Relaxed structures: WSTe

In WSTe, one Te atom in 8 (site 1 of 4) was replaced by As or Sb. All runs used one cell of 24 atoms, in which the atoms and the lattice relaxed.

WSTe (P1), relaxed in r2SCAN+rVV10:
24
Lattice="1.1694 3.3451 -5.6498 -1.17 3.3453 5.6498 13.9545 -1.6738 0.0871" pbc="T T T"
W 11.558 1.672 -4.418
S 2.544 3.345 -3.375
Te 9.359 1.672 -2.863
Te 5.822 3.345 -2.696
Te 12.988 1.672 -2.108
W 10.951 -0.001 -1.483
W 10.95 3.344 -1.483
W 3.572 3.345 -1.154
S 1.885 1.672 -0.575
S 1.885 5.017 -0.575
Te 8.662 -0.001 -0.035
S 4.864 1.672 0.048
Te 8.662 3.344 -0.035
S 4.864 5.018 0.048
S 12.024 -0.001 0.651
S 12.023 3.345 0.651
W 10.389 1.672 1.232
W 3.005 1.672 1.58
W 3.004 5.017 1.58
S 1.374 3.345 2.275
Te 8.19 1.672 2.787
Te 4.652 3.345 2.954
Te 11.818 1.672 3.542
W 2.402 3.345 4.496

WSTe (started in P1), relaxed in rVV10 (doubtful: it relaxed to a cell whose proportions differ from the given one's by over 8%):
{"group": "Cm", "cell": {"a": 27.938, "b": 3.398, "c": 5.856, "beta": 101.42}, "sites": [["S", "2a", 0.0638, 0.5, 0.8979], ["S", "2a", 0.3252, 0, 0.9963], ["S", "2a", 0.4349, 0.5, 0.5994], ["S", "2a", 0.4378, 0, 0.1039], ["Te", "2a", 0.0494, 0, 0.3866], ["Te", "2a", 0.187, 0, 0.5174], ["Te", "2a", 0.1913, 0.5, 0.0164], ["Te", "2a", 0.3108, 0.5, 0.4822], ["W", "2a", 0.1188, 0, 0.7946], ["W", "2a", 0.1188, 0.5, 0.2738], ["W", "2a", 0.381, 0.5, 0.2075], ["W", "2a", 0.3811, 0, 0.724]]}

As substituting for Te (site 1 of 4) in WSTe (P1), 1 in 8, relaxed in r2SCAN+rVV10:
24
Lattice="1.1764 3.3286 -5.6539 -1.1761 3.3285 5.6539 13.675 -1.6641 0.0117" pbc="T T T"
W 11.349 1.669 -4.481
S 2.54 3.329 -3.369
Te 9.132 1.658 -2.933
Te 5.768 3.329 -2.713
Te 12.779 1.664 -2.178
W 10.73 3.327 -1.552
W 10.731 0.001 -1.544
W 3.533 3.329 -1.158
S 1.868 1.671 -0.585
S 1.869 4.987 -0.585
Te 8.426 0 -0.115
Te 8.441 3.328 -0.104
S 4.817 1.661 0.045
S 4.817 4.997 0.045
S 11.801 -0.001 0.589
S 11.795 3.328 0.586
W 10.173 1.659 1.173
W 2.95 1.697 1.59
W 2.95 4.961 1.59
S 1.303 3.329 2.267
Te 7.957 1.67 2.721
As 4.418 3.329 2.915
Te 11.6 1.664 3.478
W 2.357 3.329 4.456

As substituting for Te (site 1 of 4) in WSTe (P1), 1 in 8, relaxed in rVV10 (doubtful: it relaxed to a cell whose proportions differ from the given one's by over 8%):
24
Lattice="1.1923 3.3801 -5.7373 -1.1941 3.3801 5.737 13.7548 -1.6942 -0.0126" pbc="T T T"
W 11.428 1.693 -4.563
S 2.544 3.379 -3.429
Te 9.175 1.68 -2.991
Te 5.82 3.38 -2.764
Te 12.884 1.687 -2.223
W 10.801 -0.002 -1.577
W 10.797 3.376 -1.586
W 3.549 3.379 -1.185
S 1.865 1.695 -0.605
S 1.864 5.063 -0.605
Te 8.45 -0.003 -0.131
Te 8.466 3.376 -0.119
S 4.852 1.686 0.034
S 4.851 5.073 0.034
S 11.886 -0.003 0.586
S 11.878 3.377 0.582
W 10.236 1.681 1.174
W 2.957 1.723 1.601
W 2.957 5.035 1.601
S 1.289 3.379 2.289
Te 7.982 1.693 2.747
As 4.461 3.379 2.948
Te 11.687 1.687 3.517
W 2.358 3.379 4.51

Sb substituting for Te (site 1 of 4) in WSTe (P1), 1 in 8, relaxed in r2SCAN+rVV10:
24
Lattice="1.167 3.3521 -5.6694 -1.1672 3.352 5.6693 13.774 -1.6768 0.0574" pbc="T T T"
W 11.456 1.676 -4.46
S 2.5 3.352 -3.371
Te 9.253 1.677 -2.896
Te 5.734 3.352 -2.722
Te 12.872 1.674 -2.147
W 10.84 0 -1.509
W 10.846 3.351 -1.508
W 3.494 3.352 -1.158
S 1.827 1.688 -0.588
S 1.826 5.015 -0.588
Te 8.55 -0.001 -0.056
Te 8.555 3.351 -0.056
S 4.778 1.671 0.041
S 4.778 5.032 0.041
S 11.91 -0.001 0.624
S 11.909 3.351 0.626
W 10.289 1.674 1.21
W 2.913 1.685 1.576
W 2.913 5.02 1.576
S 1.322 3.352 2.286
Te 8.086 1.674 2.774
Sb 4.618 3.352 2.971
Te 11.704 1.677 3.524
W 2.312 3.352 4.5

Sb substituting for Te (site 1 of 4) in WSTe (P1), 1 in 8, relaxed in rVV10 (doubtful: it relaxed to a cell whose proportions differ from the given one's by over 8%):
24
Lattice="1.1828 3.4046 -5.7533 -1.1833 3.4045 5.7532 13.8385 -1.7035 0.0328" pbc="T T T"
W 11.518 1.702 -4.547
S 2.507 3.405 -3.428
Te 9.279 1.703 -2.957
Te 5.79 3.405 -2.77
Te 12.96 1.699 -2.196
W 10.891 -0.001 -1.546
W 10.899 3.402 -1.544
W 3.514 3.405 -1.182
S 1.826 1.715 -0.605
S 1.825 5.094 -0.605
Te 8.558 -0.002 -0.075
Te 8.563 3.403 -0.074
S 4.816 1.698 0.032
S 4.815 5.112 0.032
S 11.978 -0.002 0.616
S 11.976 3.403 0.618
W 10.335 1.699 1.207
W 2.923 1.713 1.591
W 2.922 5.098 1.591
S 1.311 3.405 2.312
Te 8.096 1.699 2.797
Sb 4.663 3.405 3.007
Te 11.776 1.702 3.559
W 2.317 3.405 4.558
